Relaxed structures: SrCl2

In SrCl2, every Cl atom was replaced by Br or I. Each began in the structure of SrCl2, and the atoms and the lattice relaxed within its symmetry.

SrCl2 (Fm-3m), relaxed in r2SCAN (GPAW):
{"group": "Fm-3m", "cell": {"a": 6.98}, "sites": [["Cl", "8c", 0.25, 0.25, 0.25], ["Sr", "4a", 0, 0, 0]]}

SrI2 (Fm-3m), relaxed in LDA (ABINIT):
{"group": "Fm-3m", "cell": {"a": 7.785}, "sites": [["I", "8c", 0.25, 0.25, 0.25], ["Sr", "4a", 0, 0, 0]]}

SrBr2 (Fm-3m), held on the lattice of SrCl2, relaxed in LDA (ABINIT):
{"group": "Fm-3m", "cell": {"a": 6.799}, "sites": [["Br", "8c", 0.25, 0.25, 0.25], ["Sr", "4a", 0, 0, 0]]}

SrBr2 (Fm-3m), held on the lattice of SrCl2, relaxed in r2SCAN (GPAW):
{"group": "Fm-3m", "cell": {"a": 6.98}, "sites": [["Br", "8c", 0.25, 0.25, 0.25], ["Sr", "4a", 0, 0, 0]]}
